Relaxed structures from a DFT study of Se on O's site in In2O3 (Ia-3)

They can include metastable forms and reference structures, such as a clean host or a free molecule. Learned potentials proposed many of the starting structures, and made any amorphous part.

A periodic cell (In64O95Se, charge +4), relaxed in r2SCAN:
160
Lattice="-10.1568 -10.1568 0 -10.1568 0 -10.1568 0 -10.1568 -10.1568" pbc="T T T"
In -10.165 -10.133 -20.265
O -11.594 -11.513 -19.389
O -14.283 -13.779 -18.958
O -16.588 -16.185 -18.862
In -13.073 -15.219 -17.759
In -12.398 -10.228 -17.826
In -15.268 -12.674 -17.421
In -10.124 -7.564 -17.442
O -11.157 -11.644 -16.67
O -8.685 -9.073 -16.717
O -16.089 -18.9 -16.641
O -14.287 -16.625 -16.556
O -16.591 -14.23 -16.633
O -13.894 -11.098 -16.64
O -18.9 -16.545 -16.185
O -13.811 -13.867 -16.203
In -9.181 -11.076 -16.169
O -11.577 -8.882 -15.947
In -17.568 -17.97 -15.449
In -12.723 -12.339 -15.262
In -12.728 -17.409 -15.215
In -15.224 -15.172 -15.214
In -10.181 -15.195 -15.241
In -17.797 -12.993 -15.209
In -5.14 -10.173 -15.22
Se -10.636 -9.527 -14.577
O -13.921 -18.951 -14.254
O -16.638 -16.532 -14.271
O -13.833 -8.783 -14.254
O -11.542 -13.758 -14.228
O -8.652 -11.606 -14.171
O -11.148 -16.6 -13.882
O -16.22 -13.776 -13.883
O -14.226 -11.563 -13.884
O -11.535 -10.896 -13.887
O -6.666 -9.128 -13.908
O -11.081 -6.509 -13.895
O -13.9 -16.167 -13.796
O -8.793 -14.333 -13.802
O -18.992 -14.233 -13.794
In -15.254 -17.73 -13.024
In -10.071 -12.79 -12.974
In -17.458 -15.198 -12.691
In -12.367 -15.214 -12.67
In -2.914 -10.124 -12.675
In -12.366 -5.032 -12.689
In -7.879 -10.273 -12.645
In -13.161 -10.106 -12.634
In -10.188 -17.749 -12.331
In -15.247 -12.692 -12.346
In -5.063 -12.7 -12.315
In -10.284 -7.561 -12.274
O -8.841 -16.189 -11.56
O -13.904 -14.248 -11.566
O -16.586 -11.116 -11.57
O -11.544 -9.2 -11.557
O -8.851 -6.06 -11.605
O -11.525 -19.323 -11.517
O -11.138 -13.799 -11.472
O -9.19 -11.585 -11.482
O -6.387 -11.144 -11.545
O -14.292 -8.681 -11.474
O -4.156 -8.713 -11.489
O -6.088 -6.48 -11.514
O -11.126 -3.642 -11.492
O -19.349 -11.563 -11.408
O -8.782 -8.808 -11.378
O -11.601 -16.562 -11.093
O -16.679 -13.888 -11.114
O -6.524 -13.882 -11.108
O -13.819 -11.495 -11.12
O -3.662 -11.475 -11.119
O -11.649 -6.396 -11.118
In -7.634 -17.388 -10.155
In -15.215 -10.151 -10.182
In -10.191 -10.16 -10.153
In -7.64 -7.274 -10.196
In -10.168 -5.098 -10.185
In -5.095 -5.071 -10.158
In -12.737 -2.887 -10.184
In -10.179 -15.223 -10.128
In -5.098 -15.208 -10.132
In -12.716 -13.035 -10.126
In -17.776 -12.357 -10.147
In -7.614 -12.36 -10.097
In -5.084 -10.145 -10.128
In -12.716 -7.95 -10.118
In -2.57 -7.943 -10.137
O -16.593 -8.747 -9.271
O -8.765 -13.867 -9.165
O -11.609 -11.488 -9.171
O -6.566 -8.811 -9.222
O -13.806 -6.383 -9.188
O -3.684 -6.417 -9.177
O -8.745 -3.747 -9.19
O -9.183 -16.63 -8.802
O -14.287 -13.811 -8.811
O -16.203 -11.578 -8.832
O -6.069 -11.548 -8.788
O -11.126 -8.721 -8.817
O -9.2 -6.509 -8.841
O -11.553 -4.178 -8.794
O -11.512 -14.264 -8.697
O -8.843 -11.091 -8.738
O -13.899 -9.187 -8.727
O -3.758 -9.175 -8.713
O -1.006 -8.758 -8.672
O -6.442 -6.041 -8.749
O -8.865 -0.955 -8.494
In -10.264 -2.674 -8.103
In -15.179 -7.557 -7.999
In -5.125 -7.602 -7.965
In -10.191 -12.666 -7.935
In -17.275 -10.044 -7.781
In -7.958 -15.169 -7.619
In -12.387 -10.148 -7.593
In -7.316 -10.124 -7.598
In -7.956 -5.071 -7.636
In -2.896 -5.082 -7.62
In -10.184 -7.589 -7.27
In -5.096 -2.555 -7.29
O -13.995 -11.137 -6.497
O -8.854 -9.142 -6.474
O -1.354 -6.117 -6.478
O -11.507 -5.997 -6.49
O -6.403 -4.118 -6.506
O -9.207 -13.781 -6.403
O -11.178 -11.551 -6.394
O -6.08 -8.706 -6.421
O -4.117 -6.506 -6.42
O -9.177 -3.434 -6.369
O -8.746 -6.334 -6.065
O -6.773 -1.286 -6.053
O -6.521 -11.465 -6.03
O -11.631 -8.784 -6.035
O -3.664 -3.739 -6.042
In -10.172 -15.183 -5.069
In -12.736 -12.338 -5.06
In -5.111 -10.127 -5.068
In -7.651 -7.927 -5.068
In -5.053 -5.104 -5.076
In -10.195 -10.121 -5.048
In -2.608 -7.191 -5.033
In -7.482 -3.058 -4.977
O -8.77 -11.462 -4.063
O -6.511 -6.406 -4.111
O -1.449 -3.724 -4.1
O -9.212 -8.695 -3.706
O -5.972 -3.715 -3.681
O -4.181 -1.398 -3.732
O -11.546 -11.106 -3.627
O -6.44 -9.168 -3.638
O -3.738 -6.028 -3.614
In -10.174 -12.657 -2.851
In -5.117 -7.599 -2.867
In -7.979 -10.126 -2.506
In -7.263 -5.114 -2.49
O -3.755 -4.106 -1.41
O -6.05 -6.489 -1.315
O -8.761 -8.804 -0.91

A periodic cell (In64O95Se, charge +1, atomic moments summing to 0.8 μB), relaxed in r2SCAN:
160
Lattice="-10.1568 -10.1568 0 -10.1568 0 -10.1568 0 -10.1568 -10.1568" pbc="T T T"
O -11.57 -11.491 -19.376
O -14.27 -13.806 -18.975
O -16.579 -16.203 -18.905
In -13.042 -15.23 -17.77
In -12.388 -10.171 -17.834
In -10.141 -7.632 -17.484
In -15.243 -12.687 -17.439
O -16.569 -14.256 -16.669
O -13.906 -11.124 -16.669
O -8.768 -9.196 -16.737
O -16.104 -18.942 -16.641
O -14.278 -16.657 -16.577
O -11.192 -11.658 -16.638
O -18.838 -16.533 -16.312
O -11.606 -8.854 -16.297
O -13.81 -13.889 -16.215
In -17.546 -17.995 -15.47
In -10.182 -10.311 -15.424
In -20.285 -15.236 -15.262
In -12.702 -17.43 -15.237
In -15.205 -15.199 -15.23
In -10.158 -15.218 -15.237
In -17.765 -13.037 -15.24
In -12.732 -12.364 -15.223
O -13.834 -18.978 -14.272
O -16.601 -16.542 -14.284
O -11.584 -13.889 -14.266
O -8.725 -11.441 -14.271
O -13.798 -8.816 -14.264
Se -9.473 -8.274 -14.049
O -11.118 -16.656 -13.908
O -16.205 -13.801 -13.89
O -14.273 -11.571 -13.89
O -6.475 -9.166 -13.855
O -11.122 -6.513 -13.859
O -13.88 -16.202 -13.808
O -18.967 -14.289 -13.816
O -8.811 -14.229 -13.81
O -11.501 -11.132 -13.845
In -15.229 -17.766 -13.041
In -10.167 -12.679 -13.039
In -17.43 -15.237 -12.693
In -12.342 -15.233 -12.7
In -13.023 -10.154 -12.701
In -2.879 -10.158 -12.702
In -12.379 -5.038 -12.683
In -7.927 -10.166 -12.648
In -10.151 -17.772 -12.372
In -15.228 -12.697 -12.351
In -5.079 -12.695 -12.351
In -10.237 -7.518 -11.879
O -11.498 -19.338 -11.609
O -8.812 -16.2 -11.608
O -13.888 -14.268 -11.583
O -16.57 -11.13 -11.593
O -6.409 -11.122 -11.58
O -11.123 -13.797 -11.499
O -19.334 -11.589 -11.511
O -9.184 -11.564 -11.498
O -11.535 -9.2 -11.479
O -14.27 -8.734 -11.5
O -4.116 -8.729 -11.511
O -6.059 -6.505 -11.502
O -8.806 -5.971 -11.468
O -11.131 -3.64 -11.492
O -11.577 -16.573 -11.143
O -16.652 -13.901 -11.128
O -6.511 -13.884 -11.13
O -13.795 -11.498 -11.133
O -3.661 -11.488 -11.128
O -8.707 -8.831 -11.035
O -11.685 -6.326 -11.003
In -7.617 -17.434 -10.181
In -15.223 -15.234 -10.158
In -10.155 -15.237 -10.178
In -5.09 -15.222 -10.159
In -12.696 -13.046 -10.154
In -17.763 -12.354 -10.177
In -15.232 -10.168 -10.173
In -5.076 -10.146 -10.158
In -2.535 -7.952 -10.181
In -12.71 -2.865 -10.153
In -7.614 -12.351 -10.147
In -10.163 -10.194 -10.102
In -12.76 -7.985 -10.098
In -7.58 -7.249 -10.101
In -10.151 -4.991 -10.089
O -8.746 -13.882 -9.207
O -11.594 -11.51 -9.161
O -16.649 -8.815 -9.212
O -6.487 -8.808 -9.173
O -13.826 -6.408 -9.178
O -3.645 -6.42 -9.19
O -8.695 -3.722 -9.157
O -9.187 -16.659 -8.861
O -0.968 -8.736 -8.859
O -14.254 -13.819 -8.812
O -16.186 -11.6 -8.833
O -6.049 -11.571 -8.823
O -3.742 -9.177 -8.759
O -11.129 -8.722 -8.8
O -9.198 -6.491 -8.799
O -8.813 -0.973 -8.761
O -11.49 -14.281 -8.731
O -8.813 -11.142 -8.711
O -13.907 -9.212 -8.715
O -6.4 -6.032 -8.708
O -11.507 -4.076 -8.71
In -15.222 -7.601 -7.997
In -5.061 -7.616 -7.951
In -10.136 -2.536 -7.986
In -10.167 -12.705 -7.949
In -7.951 -15.193 -7.67
In -17.405 -10.187 -7.668
In -12.357 -10.161 -7.593
In -7.273 -10.147 -7.612
In -7.946 -5.073 -7.588
In -2.864 -5.089 -7.617
In -10.159 -7.612 -7.257
In -5.065 -2.553 -7.278
O -13.891 -11.148 -6.495
O -8.815 -9.18 -6.503
O -1.313 -6.075 -6.489
O -11.501 -6.041 -6.504
O -6.403 -4.106 -6.489
O -9.181 -13.795 -6.421
O -11.124 -11.586 -6.409
O -6.042 -8.722 -6.416
O -4.089 -6.505 -6.417
O -9.177 -3.626 -6.409
O -6.502 -1.344 -6.059
O -6.505 -11.488 -6.049
O -11.586 -8.819 -6.035
O -8.729 -6.407 -6.035
O -3.634 -3.75 -6.046
In -12.685 -12.367 -5.077
In -10.151 -10.161 -5.077
In -5.078 -10.151 -5.081
In -7.612 -7.954 -5.077
In -2.53 -7.312 -5.106
In -5.057 -5.08 -5.075
In -7.6 -2.874 -5.071
In -5.072 -0.038 -5.068
O -8.728 -11.505 -4.113
O -6.483 -6.413 -4.114
O -1.411 -3.768 -4.109
O -11.497 -11.144 -3.655
O -6.412 -9.179 -3.654
O -9.182 -8.735 -3.748
O -3.697 -6.057 -3.658
O -6.034 -3.652 -3.738
O -4.104 -1.437 -3.733
In -10.145 -12.703 -2.887
In -5.07 -7.615 -2.883
In -7.952 -10.159 -2.553
In -7.271 -5.072 -2.549
O -3.75 -4.095 -1.42
O -6.038 -6.493 -1.349
O -8.727 -8.817 -0.991
In -10.151 -10.152 -0.031

A periodic cell (In64O95Se, charge +3, atomic moments summing to 0.7 μB), relaxed in r2SCAN:
160
Lattice="-10.1568 -10.1568 0 -10.1568 0 -10.1568 0 -10.1568 -10.1568" pbc="T T T"
In -10.161 -10.135 -20.267
O -11.59 -11.515 -19.388
O -14.28 -13.781 -18.958
O -16.585 -16.184 -18.865
In -13.069 -15.223 -17.759
In -12.395 -10.23 -17.825
In -15.266 -12.677 -17.422
In -10.124 -7.566 -17.444
O -11.159 -11.651 -16.667
O -8.685 -9.072 -16.718
O -16.09 -18.899 -16.64
O -14.284 -16.628 -16.556
O -16.589 -14.234 -16.635
O -13.894 -11.102 -16.64
O -18.899 -16.545 -16.187
O -13.811 -13.871 -16.204
In -9.188 -11.067 -16.161
O -11.588 -8.89 -15.96
In -17.568 -17.971 -15.443
In -12.723 -12.345 -15.262
In -12.725 -17.412 -15.214
In -15.222 -15.176 -15.214
In -10.178 -15.198 -15.242
In -17.794 -12.995 -15.21
In -5.133 -10.175 -15.22
Se -10.652 -9.523 -14.572
O -13.912 -18.954 -14.252
O -16.637 -16.529 -14.269
O -13.828 -8.786 -14.253
O -11.544 -13.763 -14.226
O -8.648 -11.6 -14.171
O -11.146 -16.603 -13.883
O -16.217 -13.775 -13.884
O -14.223 -11.565 -13.884
O -11.531 -10.907 -13.884
O -6.653 -9.124 -13.902
O -11.078 -6.513 -13.896
O -13.899 -16.171 -13.795
O -8.792 -14.33 -13.803
O -18.99 -14.234 -13.795
In -15.253 -17.734 -13.022
In -10.073 -12.786 -12.977
In -17.455 -15.199 -12.692
In -12.365 -15.216 -12.67
In -2.908 -10.126 -12.676
In -12.364 -5.033 -12.689
In -7.875 -10.268 -12.643
In -13.158 -10.108 -12.632
In -10.185 -17.751 -12.334
In -15.244 -12.693 -12.346
In -5.061 -12.7 -12.317
In -10.279 -7.559 -12.272
O -8.839 -16.19 -11.561
O -13.902 -14.249 -11.566
O -16.582 -11.116 -11.574
O -11.542 -9.2 -11.559
O -8.849 -6.058 -11.605
O -11.521 -19.325 -11.519
O -11.137 -13.798 -11.471
O -9.188 -11.584 -11.482
O -6.384 -11.145 -11.543
O -14.291 -8.681 -11.473
O -4.151 -8.714 -11.487
O -6.085 -6.481 -11.511
O -11.125 -3.643 -11.492
O -19.346 -11.564 -11.415
O -8.78 -8.807 -11.369
O -11.599 -16.563 -11.094
O -16.677 -13.888 -11.115
O -6.522 -13.883 -11.109
O -13.816 -11.496 -11.12
O -3.658 -11.476 -11.118
O -11.647 -6.396 -11.118
In -7.633 -17.39 -10.156
In -15.215 -10.152 -10.181
In -10.187 -10.16 -10.152
In -7.638 -7.276 -10.194
In -10.165 -5.097 -10.183
In -5.093 -5.072 -10.157
In -12.734 -2.887 -10.183
In -10.176 -15.223 -10.13
In -5.096 -15.209 -10.133
In -12.713 -13.036 -10.126
In -17.774 -12.357 -10.148
In -7.612 -12.361 -10.099
In -5.08 -10.146 -10.127
In -12.714 -7.951 -10.117
In -2.566 -7.944 -10.137
O -16.594 -8.749 -9.269
O -8.762 -13.87 -9.166
O -11.606 -11.488 -9.172
O -6.562 -8.814 -9.219
O -13.805 -6.385 -9.188
O -3.68 -6.418 -9.175
O -8.741 -3.75 -9.194
O -9.182 -16.631 -8.804
O -14.283 -13.812 -8.811
O -16.198 -11.579 -8.834
O -6.066 -11.552 -8.79
O -11.125 -8.722 -8.818
O -9.198 -6.512 -8.842
O -11.549 -4.179 -8.793
O -11.509 -14.265 -8.697
O -8.84 -11.094 -8.736
O -13.897 -9.189 -8.727
O -3.756 -9.176 -8.711
O -1.005 -8.758 -8.676
O -6.44 -6.043 -8.748
O -8.861 -0.955 -8.51
In -10.257 -2.674 -8.1
In -15.179 -7.559 -7.998
In -5.122 -7.604 -7.964
In -10.188 -12.667 -7.935
In -17.275 -10.05 -7.778
In -7.956 -15.172 -7.62
In -12.384 -10.15 -7.594
In -7.313 -10.127 -7.598
In -7.956 -5.074 -7.634
In -2.893 -5.083 -7.619
In -10.181 -7.592 -7.27
In -5.093 -2.554 -7.288
O -13.985 -11.137 -6.498
O -8.85 -9.147 -6.476
O -1.353 -6.118 -6.478
O -11.506 -6.003 -6.49
O -6.4 -4.121 -6.506
O -9.204 -13.782 -6.404
O -11.172 -11.554 -6.394
O -6.075 -8.709 -6.42
O -4.116 -6.508 -6.419
O -9.177 -3.455 -6.373
O -8.743 -6.344 -6.064
O -6.749 -1.29 -6.053
O -6.517 -11.468 -6.03
O -11.626 -8.788 -6.036
O -3.659 -3.742 -6.042
In -10.168 -15.186 -5.07
In -12.731 -12.34 -5.061
In -5.107 -10.13 -5.068
In -7.647 -7.93 -5.069
In -5.053 -5.104 -5.076
In -10.191 -10.123 -5.049
In -2.607 -7.193 -5.034
In -7.482 -3.053 -4.982
O -8.764 -11.464 -4.066
O -6.508 -6.408 -4.111
O -1.446 -3.727 -4.1
O -9.208 -8.697 -3.708
O -5.972 -3.715 -3.683
O -4.172 -1.402 -3.731
O -11.54 -11.109 -3.628
O -6.435 -9.171 -3.638
O -3.737 -6.03 -3.614
In -10.17 -12.659 -2.852
In -5.115 -7.6 -2.867
In -7.976 -10.127 -2.509
In -7.263 -5.112 -2.492
O -3.752 -4.107 -1.411
O -6.049 -6.489 -1.316
O -8.758 -8.804 -0.914

A periodic cell (In64O95Se, charge +6), relaxed in r2SCAN:
160
Lattice="-10.1568 -10.1568 0 -10.1568 0 -10.1568 0 -10.1568 -10.1568" pbc="T T T"
In -20.306 -20.287 -20.286
O -11.563 -11.526 -19.393
O -14.272 -13.789 -18.95
O -16.565 -16.203 -18.866
In -12.404 -10.245 -17.885
In -13.051 -15.233 -17.76
In -10.111 -7.556 -17.492
In -15.253 -12.678 -17.428
O -16.093 -18.895 -16.654
O -13.874 -11.113 -16.661
O -8.717 -9.09 -16.683
O -14.254 -16.638 -16.567
O -16.564 -14.24 -16.641
O -11.101 -11.575 -16.632
In -9.046 -11.19 -16.296
O -18.912 -16.541 -16.195
O -13.783 -13.877 -16.209
O -11.676 -8.923 -16.136
In -17.569 -17.971 -15.451
In -10.16 -15.192 -15.251
In -12.709 -12.335 -15.284
In -12.701 -17.415 -15.223
In -15.196 -15.182 -15.226
In -17.753 -12.986 -15.21
In -5.122 -10.169 -15.23
Se -10.684 -9.427 -14.818
O -13.891 -18.964 -14.268
O -16.619 -16.538 -14.289
O -13.866 -8.791 -14.278
O -11.502 -13.693 -14.23
O -8.722 -11.552 -14.225
O -10.874 -7.864 -14.051
O -11.549 -10.617 -13.97
O -11.125 -16.574 -13.893
O -16.203 -13.776 -13.896
O -14.174 -11.56 -13.887
O -6.66 -9.133 -13.922
O -13.88 -16.179 -13.806
O -18.998 -14.278 -13.82
O -8.757 -14.332 -13.812
In -15.233 -17.74 -13.04
In -10.03 -12.817 -12.964
In -17.428 -15.212 -12.717
In -12.354 -15.22 -12.677
In -7.874 -10.287 -12.669
In -2.898 -10.141 -12.693
In -13.168 -10.091 -12.626
In -12.453 -4.94 -12.633
In -10.171 -17.757 -12.35
In -15.22 -12.697 -12.363
In -5.079 -12.673 -12.311
In -10.199 -7.651 -12.057
O -11.51 -19.341 -11.55
O -8.822 -16.204 -11.575
O -13.887 -14.248 -11.582
O -16.557 -11.129 -11.588
O -6.39 -11.141 -11.553
O -8.853 -6.065 -11.634
O -11.125 -13.815 -11.471
O -9.181 -11.591 -11.5
O -11.526 -9.257 -11.509
O -14.273 -8.675 -11.476
O -4.145 -8.721 -11.511
O -6.082 -6.493 -11.527
O -11.145 -3.624 -11.49
O -19.325 -11.582 -11.393
O -8.693 -8.862 -11.295
O -11.657 -6.392 -11.263
O -11.579 -16.576 -11.115
O -16.665 -13.909 -11.134
O -6.532 -13.884 -11.111
O -13.797 -11.499 -11.125
O -3.654 -11.466 -11.123
In -7.614 -17.397 -10.178
In -15.223 -15.239 -10.184
In -17.741 -12.376 -10.161
In -15.196 -10.167 -10.19
In -2.561 -7.946 -10.176
In -7.594 -7.271 -10.181
In -10.153 -5.078 -10.204
In -12.759 -2.863 -10.159
In -10.163 -15.237 -10.144
In -5.108 -15.204 -10.115
In -12.699 -13.047 -10.137
In -7.6 -12.36 -10.095
In -10.182 -10.21 -10.115
In -5.082 -10.138 -10.144
In -12.709 -7.961 -10.114
O -16.56 -8.741 -9.298
O -8.759 -13.873 -9.186
O -6.546 -8.816 -9.21
O -13.773 -6.381 -9.213
O -3.657 -6.419 -9.186
O -8.736 -3.748 -9.197
O -11.612 -11.512 -9.146
O -9.197 -6.511 -8.878
O -9.149 -16.622 -8.811
O -14.267 -13.816 -8.826
O -16.195 -11.578 -8.837
O -6.052 -11.552 -8.798
O -11.11 -8.711 -8.829
O -6.417 -6.031 -8.761
O -11.548 -4.189 -8.818
O -11.482 -14.301 -8.675
O -8.825 -11.107 -8.731
O -13.885 -9.2 -8.726
O -3.744 -9.172 -8.745
O -0.988 -8.755 -8.712
O -8.845 -0.962 -8.47
In -10.269 -2.691 -8.114
In -10.183 -12.67 -7.951
In -15.146 -7.562 -8.004
In -5.116 -7.615 -7.996
In -17.248 -10.014 -7.812
In -7.916 -15.156 -7.654
In -12.381 -10.154 -7.578
In -7.298 -10.124 -7.602
In -7.931 -5.073 -7.649
In -2.887 -5.079 -7.633
In -10.161 -7.594 -7.279
In -5.071 -2.558 -7.309
O -13.992 -11.151 -6.5
O -8.836 -9.147 -6.479
O -4.144 -6.476 -6.468
O -11.472 -5.997 -6.501
O -6.382 -4.103 -6.508
O -9.143 -13.736 -6.442
O -11.172 -11.581 -6.383
O -6.053 -8.702 -6.424
O -1.345 -6.145 -6.351
O -9.153 -3.424 -6.382
O -8.711 -6.326 -6.078
O -6.769 -1.286 -6.06
O -6.499 -11.467 -6.039
O -11.605 -8.801 -6.036
O -3.63 -3.753 -6.041
In -10.115 -15.098 -5.19
In -12.727 -12.362 -5.06
In -10.175 -10.145 -5.053
In -5.108 -10.144 -5.079
In -7.631 -7.93 -5.078
In -2.724 -7.259 -5.139
In -5.034 -5.09 -5.078
In -7.449 -3.065 -4.96
O -8.751 -11.488 -4.053
O -6.456 -6.41 -4.117
O -1.424 -3.869 -4.101
O -9.204 -8.711 -3.72
O -5.941 -3.726 -3.674
O -4.175 -1.414 -3.743
O -11.535 -11.19 -3.63
O -6.436 -9.178 -3.643
O -3.618 -6.063 -3.643
In -5.119 -7.618 -2.865
In -10.136 -12.676 -2.836
In -7.96 -10.132 -2.507
In -7.242 -5.122 -2.486
O -3.8 -4.073 -1.382
O -6.021 -6.485 -1.322
O -8.739 -8.817 -0.918

A periodic cell (In64O95Se, charge +5, atomic moments summing to 0.8 μB), relaxed in r2SCAN:
160
Lattice="-10.1568 -10.1568 0 -10.1568 0 -10.1568 0 -10.1568 -10.1568" pbc="T T T"
In -10.16 -10.134 -20.271
O -11.587 -11.528 -19.406
O -14.285 -13.782 -18.96
O -16.588 -16.188 -18.866
In -12.42 -10.257 -17.863
In -13.08 -15.232 -17.762
In -15.281 -12.683 -17.429
In -10.108 -7.571 -17.45
O -11.158 -11.619 -16.665
O -16.106 -18.899 -16.638
O -14.286 -16.635 -16.555
O -16.593 -14.237 -16.632
O -13.899 -11.105 -16.648
O -8.738 -9.114 -16.609
In -9.128 -11.182 -16.27
O -18.89 -16.563 -16.194
O -13.818 -13.878 -16.214
O -11.561 -8.925 -15.907
In -17.568 -17.976 -15.42
In -12.737 -12.356 -15.283
In -12.721 -17.408 -15.218
In -15.224 -15.178 -15.214
In -10.178 -15.189 -15.244
In -17.798 -12.998 -15.211
In -5.125 -10.174 -15.218
Se -10.65 -9.527 -14.58
O -13.906 -18.953 -14.255
O -16.632 -16.532 -14.261
O -13.828 -8.78 -14.266
O -11.53 -13.733 -14.231
O -8.738 -11.534 -14.207
O -11.138 -16.587 -13.884
O -16.212 -13.768 -13.887
O -14.202 -11.557 -13.887
O -11.526 -10.854 -13.934
O -6.647 -9.133 -13.9
O -11.044 -6.604 -13.91
O -13.892 -16.169 -13.801
O -8.778 -14.309 -13.806
O -18.986 -14.246 -13.792
In -15.238 -17.729 -13.02
In -10.066 -12.801 -12.965
In -17.439 -15.192 -12.689
In -12.365 -15.22 -12.668
In -2.908 -10.133 -12.678
In -12.368 -5.038 -12.681
In -7.874 -10.269 -12.647
In -13.186 -10.101 -12.631
In -10.184 -17.751 -12.334
In -15.238 -12.693 -12.349
In -5.058 -12.701 -12.312
In -10.249 -7.527 -12.219
O -8.841 -16.189 -11.567
O -13.897 -14.245 -11.571
O -6.39 -11.153 -11.552
O -16.575 -11.116 -11.575
O -11.525 -9.205 -11.619
O -8.83 -6.035 -11.583
O -11.522 -19.329 -11.513
O -11.136 -13.808 -11.471
O -9.187 -11.581 -11.497
O -14.291 -8.676 -11.471
O -4.15 -8.721 -11.494
O -6.076 -6.482 -11.51
O -11.124 -3.647 -11.493
O -19.339 -11.572 -11.396
O -8.771 -8.803 -11.378
O -11.597 -16.571 -11.096
O -16.667 -13.889 -11.111
O -6.526 -13.884 -11.109
O -13.815 -11.492 -11.118
O -3.662 -11.477 -11.119
O -11.648 -6.39 -11.113
In -7.631 -17.389 -10.164
In -15.236 -15.233 -10.162
In -15.217 -10.154 -10.177
In -10.193 -10.167 -10.159
In -7.622 -7.269 -10.188
In -10.161 -5.089 -10.175
In -12.747 -2.896 -10.194
In -10.178 -15.231 -10.128
In -5.101 -15.21 -10.132
In -12.711 -13.04 -10.127
In -17.762 -12.363 -10.15
In -7.613 -12.364 -10.096
In -5.091 -10.145 -10.138
In -12.718 -7.95 -10.122
In -2.57 -7.946 -10.145
O -16.596 -8.747 -9.268
O -8.765 -13.871 -9.167
O -11.607 -11.492 -9.175
O -6.566 -8.814 -9.222
O -13.808 -6.387 -9.193
O -3.674 -6.422 -9.173
O -8.743 -3.74 -9.178
O -9.177 -16.639 -8.807
O -14.279 -13.815 -8.815
O -16.207 -11.576 -8.824
O -6.07 -11.548 -8.793
O -11.126 -8.719 -8.842
O -9.194 -6.509 -8.841
O -11.564 -4.191 -8.801
O -11.505 -14.272 -8.692
O -8.844 -11.093 -8.745
O -13.898 -9.191 -8.727
O -3.761 -9.178 -8.727
O -6.429 -6.037 -8.746
O -1.003 -8.782 -8.646
O -8.864 -0.947 -8.459
In -10.29 -2.69 -8.119
In -15.179 -7.557 -7.998
In -5.121 -7.608 -7.968
In -10.189 -12.673 -7.933
In -17.265 -10.032 -7.774
In -7.955 -15.171 -7.624
In -12.385 -10.153 -7.595
In -7.32 -10.125 -7.602
In -7.943 -5.074 -7.637
In -2.886 -5.091 -7.62
In -10.185 -7.589 -7.278
In -5.081 -2.562 -7.295
O -13.996 -11.144 -6.499
O -8.855 -9.138 -6.477
O -1.355 -6.155 -6.467
O -11.501 -5.991 -6.493
O -6.401 -4.109 -6.502
O -9.21 -13.798 -6.402
O -11.178 -11.556 -6.394
O -6.081 -8.707 -6.425
O -4.122 -6.505 -6.423
O -9.173 -3.401 -6.368
O -8.742 -6.32 -6.066
O -6.522 -11.468 -6.032
O -11.626 -8.786 -6.046
O -3.652 -3.75 -6.044
O -6.777 -1.29 -6.043
In -10.156 -15.209 -5.065
In -12.728 -12.355 -5.058
In -5.115 -10.128 -5.078
In -7.652 -7.926 -5.071
In -5.053 -5.102 -5.076
In -10.194 -10.125 -5.05
In -2.627 -7.179 -5.035
In -7.464 -3.052 -4.961
O -8.769 -11.469 -4.059
O -6.509 -6.406 -4.113
O -1.443 -3.766 -4.1
O -9.21 -8.699 -3.708
O -5.965 -3.717 -3.676
O -4.174 -1.408 -3.736
O -11.541 -11.127 -3.627
O -6.433 -9.172 -3.64
O -3.732 -6.028 -3.61
In -5.122 -7.6 -2.869
In -10.165 -12.667 -2.849
In -7.973 -10.129 -2.508
In -7.259 -5.116 -2.487
O -3.758 -4.114 -1.413
O -6.048 -6.492 -1.317
O -8.757 -8.81 -0.91

A periodic cell (In32O47Se, charge +6), relaxed in r2SCAN:
80
Lattice="0 0 -10.1568 0 10.1568 0 10.1568 0 0" pbc="T T T"
In 5.154 0.009 -10.145
In 2.564 2.933 -10.147
In 0.006 5.062 -10.089
In 5.09 5.115 -10.12
In 2.615 7.916 -10.071
In 7.574 2.3 -10.01
In 0.155 10.143 -9.968
O 3.689 1.386 -9.309
O 8.77 8.815 -9.274
O 6.488 3.801 -9.13
O 1.419 6.432 -9.138
O 0.996 3.637 -8.811
O 6.066 6.543 -8.807
O 4.136 8.774 -8.797
O 6.425 1 -8.687
O 9.175 1.376 -8.741
O 3.746 4.137 -8.705
O 8.774 5.973 -8.739
O 1.331 9.211 -8.429
In 10.033 7.481 -8.07
In 5.101 2.624 -7.957
In 3.05 0.146 -7.749
In 7.883 10.027 -7.688
In 2.251 5.142 -7.617
In 7.265 5.072 -7.573
In 0.061 2.589 -7.26
In 5.054 7.588 -7.291
O 4.157 1.45 -6.477
O 8.819 3.995 -6.467
O 3.768 6.068 -6.459
O 9.15 8.741 -6.497
O 6.34 9.173 -6.5
O 1.38 1.065 -6.427
O 6.057 3.658 -6.37
O 0.98 6.786 -6.331
O 1.447 3.848 -6.059
O 6.515 6.401 -6.053
O 3.371 8.888 -6.025
In 1.022 9.172 -6.039
O 8.736 1.195 -5.497
In 2.699 2.36 -5.234
In 0.003 5.177 -5.102
In 7.566 7.929 -5.13
In 4.958 10.143 -5.088
In 7.543 2.966 -4.979
In 5.145 5.085 -5.045
In 2.702 7.129 -4.922
Se 9.549 0.57 -4.119
O 6.288 1.376 -4.134
O 3.694 3.781 -4.095
O 8.77 6.529 -4.074
O 1.418 8.79 -3.989
O 9.31 3.744 -3.754
O 5.992 8.723 -3.782
O 3.471 1.048 -3.688
O 4.222 6.461 -3.664
O 8.762 9.242 -3.72
O 6.456 4.13 -3.579
O 1.404 6.009 -3.621
In 5.053 2.584 -2.833
In 0.106 7.512 -2.782
O 8.831 1.271 -2.711
In 6.99 0.017 -2.585
In 2.961 5.086 -2.484
In 7.964 5.135 -2.521
In 2.278 10.058 -2.433
In 0.06 2.852 -2.124
In 5.121 7.596 -2.146
O 6.439 6.056 -1.397
O 3.814 9.186 -1.375
O 6.186 1.483 -1.288
O 4.134 3.655 -1.302
O 1.41 4.202 -1.338
O 9.226 6.459 -1.301
O 1.009 8.744 -1.211
O 1.239 1.366 -1.135
O 6.559 8.852 -0.989
O 8.728 3.675 -0.91
O 3.678 6.43 -0.93
In 7.601 7.253 -0.018
